W2TiGeSi5 (I4mm)

W2TiGeSi5 was modelled from W2MoGeSi5 (I4mm; itself made from WSi2 by substitution) by replacing Mo by Ti.

Method
VASP relaxed the cell in PBEsol, with PBE PAW potentials (Si, Ti_sv, Ge_d, W_sv), a 500 eV cutoff, Gaussian smearing of 0.1 eV. A copy was also relaxed with the machine-learned potential PET-MAD-S 1.6.

Computing times, on virtual CPUs of a shared server
Method | k-points | One run
PBEsol (VASP) | 10×10×10 | 3.1 min on 2 CPUs
PET-MAD-S 1.6 | n/a | under 1 s on 1 CPU
One run is the wall time to compute the 9-atom cell from scratch, at fixed geometry with those k-points, plus any analysis of its bands, orbitals and charges, which differs between methods.

The density of states is a broadened average over interpolated bands, and can be 20% or more from the value at the Fermi level itself.

Structure
The crystal is tetragonal (I4mm). Its primitive cell in JSON:
{"lattice_angstrom": [[0.0, -3.2061, 0.0], [-3.2061, 0.0, 0.0], [-1.6031, -1.6031, -12.057]], "species": ["Si", "Si", "Si", "Si", "Si", "Ge", "Ti", "W", "W"], "fractional": [[0.8926, 0.8926, 0.2148], [0.2188, 0.2188, 0.5624], [0.1103, 0.1103, 0.7794], [0.5551, 0.5551, 0.8898], [0.4459, 0.4459, 0.1082], [0.7767, 0.7767, 0.4465], [0.3352, 0.3352, 0.3296], [0.0017, 0.0017, 0.9966], [0.6637, 0.6637, 0.6726]]}

Stability
At 0 K, PET-MAD-S 1.6 finds no imaginary vibration in a supercell of 36 atoms.

Properties
Property | PBEsol | PET-MAD-S 1.6
Formation energy (eV/atom) | −0.441 | −0.293
Volume per atom (Å³) | 13.77 | 13.76
Bulk modulus (GPa) | n/a | 169
Density of states at E_F (states/eV per atom) | 0.24 | n/a

It has no band gap in PBEsol, and the states at the Fermi level are mainly Ti d and W d.